Relaxed structures: HfNb3O8

Hydrostatic pressure was applied to HfNb3O8. The atoms and the lattice relaxed at each pressure.

HfNb3O8 (Immm), at 3 GPa, relaxed in r2SCAN (VASP):
{"group": "Immm", "cell": {"a": 6.033, "b": 6.788, "c": 6.938}, "sites": [["Hf", "2a", 0, 0, 0], ["Nb", "2b", 0, 0.5, 0.5], ["Nb", "4f", 0.2312, 0.5, 0], ["O", "4i", 0, 0, 0.3006], ["O", "4j", 0, 0.5, 0.2189], ["O", "8n", 0.2434, 0.295, 0.5]]}

HfNb3O8 (Immm), at 6 GPa, relaxed in r2SCAN (VASP):
{"group": "Immm", "cell": {"a": 6.01, "b": 6.763, "c": 6.912}, "sites": [["Hf", "2a", 0, 0, 0], ["Nb", "2b", 0, 0.5, 0.5], ["Nb", "4f", 0.2311, 0.5, 0], ["O", "4i", 0, 0, 0.3003], ["O", "4j", 0, 0.5, 0.2191], ["O", "8n", 0.2432, 0.2946, 0.5]]}

HfNb3O8 (Immm), at 6 GPa, relaxed in PBE (VASP):
{"group": "Immm", "cell": {"a": 6.065, "b": 6.807, "c": 6.909}, "sites": [["Hf", "2a", 0, 0, 0], ["Nb", "2b", 0, 0.5, 0.5], ["Nb", "4f", 0.2397, 0.5, 0], ["O", "4i", 0, 0, 0.301], ["O", "4j", 0, 0.5, 0.2109], ["O", "8n", 0.2429, 0.2959, 0.5]]}

HfNb3O8 (Immm), at 12 GPa, relaxed in r2SCAN (VASP):
{"group": "Immm", "cell": {"a": 5.97, "b": 6.716, "c": 6.863}, "sites": [["Hf", "2a", 0, 0, 0], ["Nb", "2b", 0, 0.5, 0.5], ["Nb", "4f", 0.2313, 0.5, 0], ["O", "4i", 0, 0, 0.2999], ["O", "4j", 0, 0.5, 0.2191], ["O", "8n", 0.2429, 0.2941, 0.5]]}

HfNb3O8 (Immm), at 12 GPa, relaxed in PBE (VASP):
{"group": "Immm", "cell": {"a": 6.021, "b": 6.755, "c": 6.856}, "sites": [["Hf", "2a", 0, 0, 0], ["Nb", "2b", 0, 0.5, 0.5], ["Nb", "4f", 0.2394, 0.5, 0], ["O", "4i", 0, 0, 0.3005], ["O", "4j", 0, 0.5, 0.2114], ["O", "8n", 0.2426, 0.2952, 0.5]]}
